Relaxed structures: PtHgSn

Films of PtHgSn with (110) faces were cut to different thicknesses. Each has the bulk's composition, and bare surfaces. The in-plane lattice was held at the bulk's, and all atoms relaxed.

PtHgSn (F-43m), relaxed in PBEsol (VASP):
{"group": "F-43m", "cell": {"a": 6.409}, "sites": [["Hg", "4d", 0.25, 0.25, 0.75], ["Pt", "4a", 0, 0, 0], ["Sn", "4c", 0.25, 0.25, 0.25]]}

The (110) surface of PtHgSn (F-43m), 4.5 Å film, relaxed in PBEsol (VASP):
6
Lattice="6.4087 0 0 0 4.5316 0 0 0 15.2653" pbc="T T F"
Hg 1.63 0 6.265
Sn 4.725 0 6.568
Pt 3.257 2.266 6.658
Pt 0.053 0 8.608
Sn 1.521 2.266 8.697
Hg 4.835 2.266 9

The (110) surface of PtHgSn (F-43m), 6.8 Å film, relaxed in PBEsol (VASP):
9
Lattice="6.4087 0 0 0 4.5316 0 0 0 17.5305" pbc="T T F"
Hg 1.563 0 6.348
Sn 4.786 0 6.527
Pt 3.211 2.266 6.623
Pt 0.021 0 8.765
Sn 1.595 2.266 8.765
Hg 4.899 2.266 8.765
Pt 3.211 2.266 10.908
Sn 4.786 0 11.003
Hg 1.563 0 11.183

The (110) surface of PtHgSn (F-43m), 9.1 Å film, relaxed in PBEsol (VASP):
12
Lattice="6.4087 0 0 0 4.5316 0 0 0 19.7958" pbc="T T F"
Hg 1.586 0 6.368
Sn 4.717 0 6.552
Pt 3.234 2.266 6.65
Pt 0.009 0 8.684
Sn 1.621 2.266 8.803
Hg 4.854 2.266 8.858
Hg 1.649 0 10.938
Sn 4.826 0 10.993
Pt 3.213 2.266 11.112
Pt 0.03 0 13.146
Sn 1.513 2.266 13.244
Hg 4.79 2.266 13.427

The (110) surface of PtHgSn (F-43m), 11.3 Å film, relaxed in PBEsol (VASP):
15
Lattice="6.4087 0 0 0 4.5316 0 0 0 22.0611" pbc="T T F"
Hg 1.573 0 6.35
Sn 4.718 0 6.561
Pt 3.222 2.266 6.611
Pt 0.025 0 8.721
Sn 1.611 2.266 8.781
Hg 4.86 2.266 8.816
Hg 1.595 0 11.031
Sn 4.838 0 11.031
Pt 3.207 2.266 11.031
Hg 4.86 2.266 13.246
Pt 0.025 0 13.34
Sn 1.611 2.266 13.28
Sn 4.718 0 15.5
Pt 3.222 2.266 15.45
Hg 1.573 0 15.711
